Computed properties of KRb2InF4 (Pm)

This crystal was derived from KTl3F4 (Pm) by replacing 33.3% of the Tl by In in an ordered pattern, then replacing Tl by Rb.

Method
Structure relaxed by PBEsol in our DFT code. Also run on that structure: the hybrid HSE06 (our DFT code). Relaxed separately: the machine-learned potential PET-MAD-S 1.6.

Computing times, on virtual CPUs of a shared AMD EPYC server
Method | k-points | One run
PBEsol (our DFT code) | 4×5×4 | 28 s on 1 CPU
r2SCAN (our DFT code) | 4×5×4 | 25 s on 1 CPU
TASK (VASP) | 4×5×4 | not given
HSE06 (our DFT code) | 3×3×2 | 38 s on 1 CPU
LC-ωPBE (our DFT code) | 3×3×2 | 67 s on 1 CPU
HSE06+BSE (VASP) | 5×6×5 | not given
PET-MAD-S 1.6 | n/a | under 1 s on 1 CPU
One run is the wall time to compute the 8-atom cell from scratch, at fixed geometry with those k-points, plus any analysis of its bands, orbitals and charges, which differs between methods. The time of a method with +BSE in its name includes its semilocal bands and screening, but not the run whose gap it borrows.

A machine-learned potential finds that this structure, once disturbed, distorts and gains at least 10 meV per atom. The relaxed crystal lies within 0.1 Å of the higher symmetry Amm2. In a test of crystals so near a higher symmetry, about one in twenty had stopped over 1 meV per atom short of its minimum.

Structure
The crystal is monoclinic (Pm). Its primitive cell in POSCAR format:
KRb2InF4
1.0
5.64 0 -0.0518
0 5.3114 0
-0.1268 0 5.6561
F K In Rb
4 1 1 2
Direct
0.4727 0 0.1064
0.0924 0 0.4739
0.9671 0.5 0.9767
0.4526 0.5 0.4637
0.9813 0 0.9938
0.4845 0 0.4969
0.9607 0.5 0.4783
0.468 0.5 0.9725

Stability
At 0 K, PBEsol finds it unstable, with imaginary vibration at the zone centre (down to 140i cm⁻¹).

Properties
Method | Band gap (eV) | Formation energy (eV/atom) | Volume per atom (Å³) | Harmonic-mean hole mass (m_e)
PBEsol | 2.94 | −2.407 | 21.18 | 1.08
HSE06 | 3.92 | n/a | n/a | n/a
PET-MAD-S 1.6 | n/a | −2.650 | 21.35 | n/a

In PBEsol the gap is indirect; the valence edge is mainly In s and F p. LC-ωPBE typically makes a semiconductor's gap 4.5 eV too wide. The hybrid LC-ωPBE in our DFT code disagrees on the band gap, giving 8.66 eV. r2SCAN in our DFT code disagrees on the harmonic-mean hole mass, giving 1.48 m_e. TASK in the program GPAW has no result, as it didn't converge within the allowed steps. Excitons were added by the Bethe-Salpeter equation (HSE06+BSE, in VASP), on r2SCAN bands moved rigidly to the gap of HSE06. In tests, such excitons' binding energies lay 10 to 90% above those of published calculations. The ions are held still. In a polar crystal their screening weakens the real binding, at times severalfold if it is well under 1 eV. The equation's k-mesh and limited bands can put its refractive index 5% off, or 10% near the absorption edge. HSE06's gap is often 1 to 3 eV too narrow in a wide-gap crystal, and about 1 eV in a thin film, which puts the excitons too low by as much, and an index up to 15% too high. In HSE06+BSE, the lowest direct exciton's binding energy is 1.27 eV, the lowest bright exciton's energy is 3.23 eV and the mean refractive index at 589 nm is 1.92. The binding energy counts from the smallest direct gap, and that exciton is bright.